Monoclinic NaLi2V3O6 from first principles

This crystal was modelled from LiNbO2 (R3m) by replacing 33.3% of the Li by Na in an ordered pattern, then replacing Nb by V.

We optimised the atoms and lattice with plane-wave r2SCAN in our DFT code, keeping the symmetry. For comparison we relaxed it with the hybrid HSE06 (VASP) and PBEsol (our DFT code).

Computing times, on virtual CPUs of a shared AMD EPYC server
Method | k-points | One run
r2SCAN (our DFT code) | 6×6×5 | 64 s on 1 CPU
PBEsol (our DFT code) | 6×6×5 | 43 s on 1 CPU
r2SCAN+rVV10 (our DFT code) | 6×6×5 | 36 s on 1 CPU
Hartree-Fock (VASP) | 4×4×3 | not given
HSE06 (VASP) | 3×3×3 | not given
One run is the wall time to compute the 12-atom cell from scratch, at fixed geometry with those k-points, plus any analysis of its bands, orbitals and charges, which differs between methods. Semilocal runs correct the energies, forces and stresses of HSE06 (VASP) for a coarse k-mesh, and a single run's time leaves them out.

The HSE06 k-mesh is coarse, which can put its gap about 0.05 eV off.

data_NaLi2V3O6
_symmetry_space_group_name_H-M 'Cm'
_symmetry_Int_Tables_number 8
_cell_length_a 4.745
_cell_length_b 8.218
_cell_length_c 5.552
_cell_angle_alpha 90
_cell_angle_beta 106.54
_cell_angle_gamma 90
loop_
_atom_site_label
_atom_site_fract_x
_atom_site_fract_y
_atom_site_fract_z
Na1 0.0022 0 0.0064
Li1 0.0009 0.3333 0.003
O1 0.4359 0 0.2851
O2 0.4247 0.3295 0.285
O3 0.0849 0.1713 0.7417
O4 0.5715 0 0.7418
V1 0.1715 0.3337 0.5133
V2 0.1704 0 0.5134

Property | Method and value
Band gap (eV) | r2SCAN gives 0.95, HSE06 gives 1.48, PBEsol gives 0.94
Formation energy (eV/atom) | r2SCAN gives −2.465, HSE06 gives −2.373, PBEsol gives −2.346
Volume per atom (Å³) | r2SCAN gives 8.65, HSE06 gives 8.58, PBEsol gives 8.57
Bulk modulus (GPa) | PBEsol gives 173
Harmonic-mean hole mass (m_e) | r2SCAN gives 1.01, HSE06 gives 1.01, PBEsol gives 0.95
Shear modulus (GPa) | PBEsol gives 113

In r2SCAN the gap is direct; the valence edge is mainly V d and O p; the conduction edge is mainly V d. Hartree-Fock typically makes a semiconductor's gap 5.9 eV too wide. Hartree-Fock in the program VASP disagrees on the band gap, giving 10.47 eV.

At 0 K, r2SCAN finds no imaginary vibration at the zone centre.